Computed properties of YSc2AlN4 (P4/mmm)

This crystal was modelled from YSc2InN4 (P4/mmm; itself made from ScN by substitution) by replacing In by Al.

Method
We optimised the atoms and lattice with plane-wave PBE in Quantum ESPRESSO, keeping the symmetry. We then ran the hybrid r2SCAN0 (VASP) on the result. For comparison we relaxed it with the machine-learned potential MACE-MPA-0.

Computing times, on virtual CPUs of a shared server
Method | k-points | One run
PBE (Quantum ESPRESSO) | 7×7×3 | 2.4 min on 1 CPU
r2SCAN (VASP) | 7×7×3 | not given
r2SCAN0 (VASP) | 4×4×2 | not given
MACE-MPA-0 | n/a | under 1 s on 1 CPU
One run is the wall time to compute the 8-atom cell from scratch, at fixed geometry with those k-points, plus any analysis of its bands, orbitals and charges, which differs between methods.

A machine-learned potential finds that this structure, once disturbed, distorts and gains at least 16 meV per atom.

Structure
data_YSc2AlN4
_symmetry_space_group_name_H-M 'P4/mmm'
_symmetry_Int_Tables_number 123
_cell_length_a 3.263
_cell_length_b 3.263
_cell_length_c 8.893
_cell_angle_alpha 90
_cell_angle_beta 90
_cell_angle_gamma 90
loop_
_atom_site_label
_atom_site_fract_x
_atom_site_fract_y
_atom_site_fract_z
N1 0 0 0.2256
N2 0.5 0.5 0.5
N3 0.5 0.5 0
Sc1 0.5 0.5 0.2319
Y1 0 0 0.5
Al1 0 0 0

Y has 6 N at 2.31 to 2.44 Å; Sc has 6 N at 2.06 to 2.38 Å; Al has 6 N at 2.01 to 2.31 Å.

Properties
Method | Band gap (eV) | Formation energy (eV/atom) | Volume per atom (Å³) | Bulk modulus (GPa)
PBE | 0.23 | −1.542 | 11.84 | 179
r2SCAN0 | 2.27 | n/a | n/a | n/a
MACE-MPA-0 | n/a | −1.545 | 11.91 | 182

The PBE gap is so narrow that the bands may be crossed or inverted. G0W0@PBE in the program VASP has no result, as it needs a gap in the underlying bands, and they have none.

Stability
At 0 K, PBE in the program VASP finds it unstable, with imaginary vibration at the zone centre (down to 213i cm⁻¹).